Relaxed structures: YScTa2O8

Biaxial strain was applied to YScTa2O8 in the (001) plane. Positive strain is tensile. Indices refer to the conventional cell of the ordered crystal (P2). The atoms and the rest of the lattice relaxed, so that the only stress is the imposed one.

YScTa2O8 (P2), -1.6% biaxial strain in the (001) plane, relaxed in PBEsol (VASP):
{"group": "P2", "cell": {"a": 4.882, "b": 5.561, "c": 5.235, "beta": 94.1}, "sites": [["O", "2e", 0.2394, 0.8928, 0.8371], ["O", "2e", 0.2406, 0.0958, 0.3576], ["O", "2e", 0.2636, 0.5924, 0.2859], ["O", "2e", 0.2911, 0.4109, 0.7884], ["Sc", "1b", 0, 0.8056, 0.5], ["Ta", "1c", 0.5, 0.6842, 0], ["Ta", "1d", 0.5, 0.3179, 0.5], ["Y", "1a", 0, 0.2086, 0]]}

YScTa2O8 (P2), -0.8% biaxial strain in the (001) plane, relaxed in PBEsol (VASP):
{"group": "P2", "cell": {"a": 4.921, "b": 5.606, "c": 5.208, "beta": 93.75}, "sites": [["O", "2e", 0.2386, 0.8893, 0.8382], ["O", "2e", 0.2404, 0.0992, 0.3589], ["O", "2e", 0.267, 0.5951, 0.291], ["O", "2e", 0.2941, 0.4086, 0.7934], ["Sc", "1b", 0, 0.8078, 0.5], ["Ta", "1c", 0.5, 0.6835, 0], ["Ta", "1d", 0.5, 0.3187, 0.5], ["Y", "1a", 0, 0.2057, 0]]}

YScTa2O8 (P2), +0.8% biaxial strain in the (001) plane, relaxed in PBEsol (VASP):
{"group": "P2", "cell": {"a": 5.001, "b": 5.696, "c": 5.146, "beta": 93.11}, "sites": [["O", "2e", 0.2376, 0.8835, 0.8402], ["O", "2e", 0.2406, 0.1048, 0.3611], ["O", "2e", 0.2727, 0.5991, 0.2994], ["O", "2e", 0.2985, 0.4059, 0.8013], ["Sc", "1b", 0, 0.8097, 0.5], ["Ta", "1c", 0.5, 0.6829, 0], ["Ta", "1d", 0.5, 0.3195, 0.5], ["Y", "1a", 0, 0.2013, 0]]}

YScTa2O8 (P2), +1.6% biaxial strain in the (001) plane, relaxed in PBEsol (VASP):
{"group": "P2", "cell": {"a": 5.04, "b": 5.741, "c": 5.112, "beta": 92.83}, "sites": [["O", "2e", 0.2373, 0.8812, 0.8409], ["O", "2e", 0.241, 0.1071, 0.3618], ["O", "2e", 0.275, 0.6005, 0.3027], ["O", "2e", 0.3001, 0.4052, 0.8044], ["Sc", "1b", 0, 0.8097, 0.5], ["Ta", "1c", 0.5, 0.6829, 0], ["Ta", "1d", 0.5, 0.3195, 0.5], ["Y", "1a", 0, 0.1999, 0]]}

YScTa2O8 (P2), +1.6% biaxial strain in the (001) plane, other dimensions held, relaxed in PBEsol (VASP):
{"group": "P2", "cell": {"a": 5.04, "b": 5.741, "c": 5.178, "beta": 93.47}, "sites": [["O", "2e", 0.2367, 0.8797, 0.8419], ["O", "2e", 0.2397, 0.1088, 0.3633], ["O", "2e", 0.2763, 0.6021, 0.3013], ["O", "2e", 0.3008, 0.4028, 0.8031], ["Sc", "1b", 0, 0.812, 0.5], ["Ta", "1c", 0.5, 0.68, 0], ["Ta", "1d", 0.5, 0.3224, 0.5], ["Y", "1a", 0, 0.1989, 0]]}
